Relaxed structures: BeZn2SeTe2

In BeZn2SeTe2, every Be atom was replaced by Mg or Cd. Each began in the structure of BeZn2SeTe2, and the atoms and the lattice relaxed within its symmetry.

BeZn2SeTe2 (P3m1), relaxed in r2SCAN (VASP):
{"group": "P3m1", "cell": {"a": 4.116, "c": 10.063}, "sites": [["Be", "1a", 0, 0, 0.1813], ["Se", "1a", 0, 0, 0.4023], ["Te", "1b", "1/3", "2/3", 0.7413], ["Te", "1c", "2/3", "1/3", 0.1029], ["Zn", "1b", "1/3", "2/3", 0.4798], ["Zn", "1c", "2/3", "1/3", 0.8424]]}

BeZn2SeTe2 (P3m1), relaxed in PBEsol+D3 (GPAW):
{"group": "P3m1", "cell": {"a": 4.047, "c": 9.905}, "sites": [["Be", "1a", 0, 0, 0.1803], ["Se", "1a", 0, 0, 0.4028], ["Te", "1b", "1/3", "2/3", 0.7408], ["Te", "1c", "2/3", "1/3", 0.1035], ["Zn", "1b", "1/3", "2/3", 0.4796], ["Zn", "1c", "2/3", "1/3", 0.843]]}

BeZn2SeTe2 (P3m1), relaxed in TM (VASP):
{"group": "P3m1", "cell": {"a": 4.085, "c": 9.975}, "sites": [["Be", "1a", 0, 0, 0.1808], ["Se", "1a", 0, 0, 0.4024], ["Te", "1b", "1/3", "2/3", 0.7409], ["Te", "1c", "2/3", "1/3", 0.1039], ["Zn", "1b", "1/3", "2/3", 0.479], ["Zn", "1c", "2/3", "1/3", 0.8429]]}

CdZn2SeTe2 (P3m1), relaxed in r2SCAN (VASP):
{"group": "P3m1", "cell": {"a": 4.314, "c": 10.681}, "sites": [["Cd", "1a", 0, 0, 0.1842], ["Se", "1a", 0, 0, 0.4317], ["Te", "1b", "1/3", "2/3", 0.7426], ["Te", "1c", "2/3", "1/3", 0.0715], ["Zn", "1b", "1/3", "2/3", 0.4951], ["Zn", "1c", "2/3", "1/3", 0.825]]}

CdZn2SeTe2 (P3m1), relaxed in PBEsol+D3 (GPAW):
{"group": "P3m1", "cell": {"a": 4.231, "c": 10.478}, "sites": [["Cd", "1a", 0, 0, 0.1849], ["Se", "1a", 0, 0, 0.4317], ["Te", "1b", "1/3", "2/3", 0.7421], ["Te", "1c", "2/3", "1/3", 0.0722], ["Zn", "1b", "1/3", "2/3", 0.4936], ["Zn", "1c", "2/3", "1/3", 0.8255]]}

CdZn2SeTe2 (P3m1), relaxed in TM (VASP):
{"group": "P3m1", "cell": {"a": 4.277, "c": 10.609}, "sites": [["Cd", "1a", 0, 0, 0.1854], ["Se", "1a", 0, 0, 0.4337], ["Te", "1b", "1/3", "2/3", 0.7426], ["Te", "1c", "2/3", "1/3", 0.0694], ["Zn", "1b", "1/3", "2/3", 0.4968], ["Zn", "1c", "2/3", "1/3", 0.8221]]}
